Relaxed structures: Hf2MoGa5

One point defect at a time was put into Hf2MoGa5: Ga vacancy (next to 8 Ga and 4 Hf); Ga-on-Hf antisite; N interstitial. The perfect cell has 32 atoms. Its lattice was held, and the atoms relaxed.

A neutral Ga vacancy (next to 8 Ga and 4 Hf) in Hf2MoGa5 (I4/mmm), 32-atom cell, relaxed in r2SCAN:
{"group": "I4/mmm", "cell": {"a": 8.086, "c": 16.219}, "sites": [["Ga", "2a", 0, 0, 0], ["Ga", "4d", 0, 0.5, 0.25], ["Ga", "16n", 0, 0.2466, 0.3771], ["Ga", "16n", 0, 0.2528, 0.1264], ["Hf", "8f", 0.25, 0.25, 0.25], ["Hf", "8h", 0.2452, 0.2452, 0], ["Mo", "4c", 0, 0.5, 0], ["Mo", "4e", 0, 0, 0.2523]]}

A neutral Ga vacancy (next to 8 Ga and 4 Hf) in Hf2MoGa5 (I4/mmm), 32-atom cell, relaxed in PBEsol:
{"group": "I4/mmm", "cell": {"a": 8.052, "c": 16.081}, "sites": [["Ga", "2a", 0, 0, 0], ["Ga", "4d", 0, 0.5, 0.25], ["Ga", "16n", 0, 0.2456, 0.3771], ["Ga", "16n", 0, 0.2526, 0.1261], ["Hf", "8f", 0.25, 0.25, 0.25], ["Hf", "8h", 0.2464, 0.2464, 0], ["Mo", "4c", 0, 0.5, 0], ["Mo", "4e", 0, 0, 0.2515]]}

A neutral Ga-on-Hf antisite in Hf2MoGa5 (I4/mmm), 32-atom cell, relaxed in r2SCAN:
{"group": "Fmmm", "cell": {"a": 11.435, "b": 11.435, "c": 16.219}, "sites": [["Ga", "4b", 0, 0, 0.5], ["Ga", "8d", 0.25, 0, 0.25], ["Ga", "8h", 0, 0.2495, 0], ["Ga", "32p", 0.1225, 0.1249, 0.3734], ["Ga", "32p", 0.1288, 0.1241, 0.1241], ["Hf", "4a", 0, 0, 0], ["Hf", "8e", 0.25, 0.25, 0], ["Hf", "8f", 0.25, 0.25, 0.25], ["Hf", "8i", 0, 0, 0.2435], ["Mo", "8c", 0, 0.25, 0.25], ["Mo", "8g", 0.2272, 0, 0.5]]}

A neutral Ga-on-Hf antisite in Hf2MoGa5 (I4/mmm), 32-atom cell, relaxed in PBEsol:
{"group": "Fmmm", "cell": {"a": 11.387, "b": 11.387, "c": 16.081}, "sites": [["Ga", "4b", 0, 0, 0.5], ["Ga", "8d", 0.25, 0, 0.25], ["Ga", "8h", 0, 0.2493, 0], ["Ga", "32p", 0.1225, 0.1251, 0.3735], ["Ga", "32p", 0.1286, 0.1241, 0.1241], ["Hf", "4a", 0, 0, 0], ["Hf", "8e", 0.25, 0.25, 0], ["Hf", "8f", 0.25, 0.25, 0.25], ["Hf", "8i", 0, 0, 0.2437], ["Mo", "8c", 0, 0.25, 0.25], ["Mo", "8g", 0.228, 0, 0.5]]}

A neutral N interstitial in Hf2MoGa5 (I4/mmm), 32-atom cell, relaxed in r2SCAN:
{"group": "Imm2", "cell": {"a": 8.086, "b": 16.219, "c": 8.086}, "sites": [["Ga", "2a", 0, 0, 0.4816], ["Ga", "2b", 0, 0.5, 0.5101], ["Ga", "4d", 0, 0.1252, 0.2447], ["Ga", "4d", 0, 0.1325, 0.7601], ["Ga", "4d", 0, 0.2531, 0.0013], ["Ga", "4d", 0, 0.3729, 0.2535], ["Ga", "4d", 0, 0.3733, 0.7492], ["Ga", "8e", 0.2457, 0.3747, 0.9979], ["Ga", "8e", 0.2498, 0.374, 0.5003], ["Hf", "4c", 0.2354, 0.5, 0.2587], ["Hf", "4c", 0.2473, 0.5, 0.7496], ["Hf", "8e", 0.2487, 0.2502, 0.2487], ["Mo", "2a", 0, 0, 0.0053], ["Mo", "2b", 0, 0.5, 0.0005], ["Mo", "4d", 0, 0.2465, 0.5004], ["N", "2a", 0, 0, 0.7295]]}

A neutral N interstitial in Hf2MoGa5 (I4/mmm), 32-atom cell, relaxed in PBEsol:
{"group": "Imm2", "cell": {"a": 8.052, "b": 16.081, "c": 8.052}, "sites": [["Ga", "2a", 0, 0, 0.4827], ["Ga", "2b", 0, 0.5, 0.5089], ["Ga", "4d", 0, 0.1252, 0.2442], ["Ga", "4d", 0, 0.133, 0.7582], ["Ga", "4d", 0, 0.2531, 0.0015], ["Ga", "4d", 0, 0.3729, 0.2532], ["Ga", "4d", 0, 0.3735, 0.7488], ["Ga", "8e", 0.2466, 0.3749, 0.9987], ["Ga", "8e", 0.2492, 0.3741, 0.5004], ["Hf", "4c", 0.2358, 0.5, 0.258], ["Hf", "4c", 0.247, 0.5, 0.7496], ["Hf", "8e", 0.2486, 0.25, 0.2489], ["Mo", "2a", 0, 0, 0.0055], ["Mo", "2b", 0, 0.5, 0.9997], ["Mo", "4d", 0, 0.2466, 0.5001], ["N", "2a", 0, 0, 0.7341]]}
